Relaxed structures: In4SeS

Superlattices of In4SeS and In4TeS were built with (001) interfaces. Each has n planes of Se and then n of Te, and n was varied. Indices refer to the conventional cell of the ordered crystal (Amm2). Each stands free: its atoms and lattice relaxed, so the two kinds of layer share one in-plane lattice. The two pure crystals are given unstrained, in the same structure.

In4SeS (Amm2), relaxed in PBEsol:
{"group": "Amm2", "cell": {"a": 5.931, "b": 3.986, "c": 12.666}, "sites": [["In", "2a", 0, 0, 0.6646], ["In", "2a", 0, 0, 0.9833], ["In", "2b", 0.5, 0, 0.0231], ["In", "2b", 0.5, 0, 0.3296], ["S", "2b", 0.5, 0, 0.6773], ["Se", "2a", 0, 0, 0.3222]]}

In4SeS (Amm2), relaxed in HSE06:
{"group": "Amm2", "cell": {"a": 6.049, "b": 4.047, "c": 12.798}, "sites": [["In", "2a", 0, 0, 0.0246], ["In", "2a", 0, 0, 0.3277], ["In", "2b", 0.5, 0, 0.667], ["In", "2b", 0.5, 0, 0.9824], ["S", "2a", 0, 0, 0.6752], ["Se", "2b", 0.5, 0, 0.3232]]}

In4SeS (Amm2), relaxed in HSE12s:
{"group": "Amm2", "cell": {"a": 6.031, "b": 4.027, "c": 12.794}, "sites": [["In", "2a", 0, 0, 0.0232], ["In", "2a", 0, 0, 0.327], ["In", "2b", 0.5, 0, 0.6673], ["In", "2b", 0.5, 0, 0.9834], ["S", "2a", 0, 0, 0.6767], ["Se", "2b", 0.5, 0, 0.3224]]}

In8TeSeS2 (Pmm2), 1 + 1 superlattice, unstable to distortion according to a learned potential, relaxed in PBEsol:
{"group": "Pmm2", "cell": {"a": 4.043, "b": 5.974, "c": 12.845}, "sites": [["In", "1a", 0, 0, 0.6706], ["In", "1a", 0, 0, 0.9806], ["In", "1b", 0, 0.5, 0.0194], ["In", "1b", 0, 0.5, 0.322], ["In", "1c", 0.5, 0, 0.1534], ["In", "1c", 0.5, 0, 0.4985], ["In", "1d", 0.5, 0.5, 0.5258], ["In", "1d", 0.5, 0.5, 0.8278], ["S", "1b", 0, 0.5, 0.6788], ["S", "1d", 0.5, 0.5, 0.1732], ["Se", "1c", 0.5, 0, 0.8234], ["Te", "1a", 0, 0, 0.3263]]}

In8TeSeS2 (Pmm2), 1 + 1 superlattice, unstable to distortion according to a learned potential, relaxed in HSE06:
{"group": "Pmm2", "cell": {"a": 4.131, "b": 6.126, "c": 12.889}, "sites": [["In", "1a", 0, 0, 0.672], ["In", "1a", 0, 0, 0.9785], ["In", "1b", 0, 0.5, 0.0227], ["In", "1b", 0, 0.5, 0.322], ["In", "1c", 0.5, 0, 0.1551], ["In", "1c", 0.5, 0, 0.4959], ["In", "1d", 0.5, 0.5, 0.5281], ["In", "1d", 0.5, 0.5, 0.8268], ["S", "1b", 0, 0.5, 0.6764], ["S", "1d", 0.5, 0.5, 0.1713], ["Se", "1c", 0.5, 0, 0.8247], ["Te", "1a", 0, 0, 0.3265]]}

In8TeSeS2 (Pmm2), 1 + 1 superlattice, unstable to distortion according to a learned potential, relaxed in HSE12s:
{"group": "Pmm2", "cell": {"a": 4.122, "b": 6.116, "c": 12.864}, "sites": [["In", "1a", 0, 0, 0.6722], ["In", "1a", 0, 0, 0.9791], ["In", "1b", 0, 0.5, 0.022], ["In", "1b", 0, 0.5, 0.3216], ["In", "1c", 0.5, 0, 0.1552], ["In", "1c", 0.5, 0, 0.4965], ["In", "1d", 0.5, 0.5, 0.5276], ["In", "1d", 0.5, 0.5, 0.8264], ["S", "1b", 0, 0.5, 0.6774], ["S", "1d", 0.5, 0.5, 0.1719], ["Se", "1c", 0.5, 0, 0.8242], ["Te", "1a", 0, 0, 0.3261]]}

In8TeSeS2 (Pmm2), 2 + 2 superlattice, relaxed in r2SCAN:
{"group": "Pmm2", "cell": {"a": 4.127, "b": 6.109, "c": 25.638}, "sites": [["In", "1a", 0, 0, 0.3312], ["In", "1a", 0, 0, 0.503], ["In", "1a", 0, 0, 0.8325], ["In", "1a", 0, 0, 0.9872], ["In", "1b", 0, 0.5, 0.007], ["In", "1b", 0, 0.5, 0.1585], ["In", "1b", 0, 0.5, 0.5153], ["In", "1b", 0, 0.5, 0.666], ["In", "1c", 0.5, 0, 0.0741], ["In", "1c", 0.5, 0, 0.2454], ["In", "1c", 0.5, 0, 0.5897], ["In", "1c", 0.5, 0, 0.7446], ["In", "1d", 0.5, 0.5, 0.2599], ["In", "1d", 0.5, 0.5, 0.412], ["In", "1d", 0.5, 0.5, 0.7617], ["In", "1d", 0.5, 0.5, 0.9113], ["S", "1b", 0, 0.5, 0.3374], ["S", "1b", 0, 0.5, 0.8376], ["S", "1d", 0.5, 0.5, 0.0837], ["S", "1d", 0.5, 0.5, 0.5914], ["Se", "1a", 0, 0, 0.6649], ["Se", "1c", 0.5, 0, 0.9093], ["Te", "1a", 0, 0, 0.16], ["Te", "1c", 0.5, 0, 0.4162]]}

In8TeSeS2 (Pmm2), 2 + 2 superlattice, relaxed in PBEsol:
{"group": "Pmm2", "cell": {"a": 4.051, "b": 5.979, "c": 25.659}, "sites": [["In", "1a", 0, 0, 0.0729], ["In", "1a", 0, 0, 0.2447], ["In", "1a", 0, 0, 0.5896], ["In", "1a", 0, 0, 0.7446], ["In", "1b", 0, 0.5, 0.2584], ["In", "1b", 0, 0.5, 0.4101], ["In", "1b", 0, 0.5, 0.7627], ["In", "1b", 0, 0.5, 0.9123], ["In", "1c", 0.5, 0, 0.3304], ["In", "1c", 0.5, 0, 0.5038], ["In", "1c", 0.5, 0, 0.8318], ["In", "1c", 0.5, 0, 0.9866], ["In", "1d", 0.5, 0.5, 0.0075], ["In", "1d", 0.5, 0.5, 0.1589], ["In", "1d", 0.5, 0.5, 0.5166], ["In", "1d", 0.5, 0.5, 0.6673], ["S", "1b", 0, 0.5, 0.0839], ["S", "1b", 0, 0.5, 0.5921], ["S", "1d", 0.5, 0.5, 0.337], ["S", "1d", 0.5, 0.5, 0.8379], ["Se", "1a", 0, 0, 0.9087], ["Se", "1c", 0.5, 0, 0.6656], ["Te", "1a", 0, 0, 0.4176], ["Te", "1c", 0.5, 0, 0.159]]}

In8TeSeS2 (Pmm2), 2 + 2 superlattice, relaxed in HSE06:
{"group": "Pmm2", "cell": {"a": 4.132, "b": 6.125, "c": 25.791}, "sites": [["In", "1a", 0, 0, 0.3311], ["In", "1a", 0, 0, 0.5017], ["In", "1a", 0, 0, 0.8325], ["In", "1a", 0, 0, 0.9858], ["In", "1b", 0, 0.5, 0.009], ["In", "1b", 0, 0.5, 0.1588], ["In", "1b", 0, 0.5, 0.5168], ["In", "1b", 0, 0.5, 0.666], ["In", "1c", 0.5, 0, 0.0741], ["In", "1c", 0.5, 0, 0.244], ["In", "1c", 0.5, 0, 0.5896], ["In", "1c", 0.5, 0, 0.7431], ["In", "1d", 0.5, 0.5, 0.2614], ["In", "1d", 0.5, 0.5, 0.4117], ["In", "1d", 0.5, 0.5, 0.7635], ["In", "1d", 0.5, 0.5, 0.9118], ["S", "1b", 0, 0.5, 0.3368], ["S", "1b", 0, 0.5, 0.837], ["S", "1d", 0.5, 0.5, 0.0833], ["S", "1d", 0.5, 0.5, 0.5904], ["Se", "1a", 0, 0, 0.6653], ["Se", "1c", 0.5, 0, 0.9098], ["Te", "1a", 0, 0, 0.1602], ["Te", "1c", 0.5, 0, 0.4163]]}

In8TeSeS2 (Pmm2), 2 + 2 superlattice, relaxed in HSE12s:
{"group": "Pmm2", "cell": {"a": 4.122, "b": 6.115, "c": 25.738}, "sites": [["In", "1a", 0, 0, 0.3313], ["In", "1a", 0, 0, 0.5019], ["In", "1a", 0, 0, 0.8326], ["In", "1a", 0, 0, 0.9861], ["In", "1b", 0, 0.5, 0.0084], ["In", "1b", 0, 0.5, 0.1584], ["In", "1b", 0, 0.5, 0.5165], ["In", "1b", 0, 0.5, 0.6658], ["In", "1c", 0.5, 0, 0.0742], ["In", "1c", 0.5, 0, 0.2443], ["In", "1c", 0.5, 0, 0.5897], ["In", "1c", 0.5, 0, 0.7434], ["In", "1d", 0.5, 0.5, 0.2614], ["In", "1d", 0.5, 0.5, 0.4119], ["In", "1d", 0.5, 0.5, 0.7631], ["In", "1d", 0.5, 0.5, 0.9114], ["S", "1b", 0, 0.5, 0.3373], ["S", "1b", 0, 0.5, 0.8374], ["S", "1d", 0.5, 0.5, 0.0835], ["S", "1d", 0.5, 0.5, 0.591], ["Se", "1a", 0, 0, 0.6649], ["Se", "1c", 0.5, 0, 0.9095], ["Te", "1a", 0, 0, 0.1601], ["Te", "1c", 0.5, 0, 0.416]]}

In4TeS (Amm2), unstable to distortion according to a learned potential, relaxed in PBEsol:
{"group": "Amm2", "cell": {"a": 6.042, "b": 4.131, "c": 13.021}, "sites": [["In", "2a", 0, 0, 0.0237], ["In", "2a", 0, 0, 0.3185], ["In", "2b", 0.5, 0, 0.6613], ["In", "2b", 0.5, 0, 0.9956], ["S", "2a", 0, 0, 0.6711], ["Te", "2b", 0.5, 0, 0.3298]]}

In4TeS (Amm2), unstable to distortion according to a learned potential, relaxed in HSE06:
{"group": "Amm2", "cell": {"a": 6.164, "b": 4.222, "c": 13.169}, "sites": [["In", "2a", 0, 0, 0.6619], ["In", "2a", 0, 0, 0.9924], ["In", "2b", 0.5, 0, 0.0283], ["In", "2b", 0.5, 0, 0.3181], ["S", "2b", 0.5, 0, 0.6691], ["Te", "2a", 0, 0, 0.3303]]}

In4TeS (Amm2), unstable to distortion according to a learned potential, relaxed in HSE12s:
{"group": "Amm2", "cell": {"a": 6.149, "b": 4.196, "c": 13.174}, "sites": [["In", "2a", 0, 0, 0.0274], ["In", "2a", 0, 0, 0.3175], ["In", "2b", 0.5, 0, 0.6622], ["In", "2b", 0.5, 0, 0.9932], ["S", "2a", 0, 0, 0.6701], ["Te", "2b", 0.5, 0, 0.3297]]}
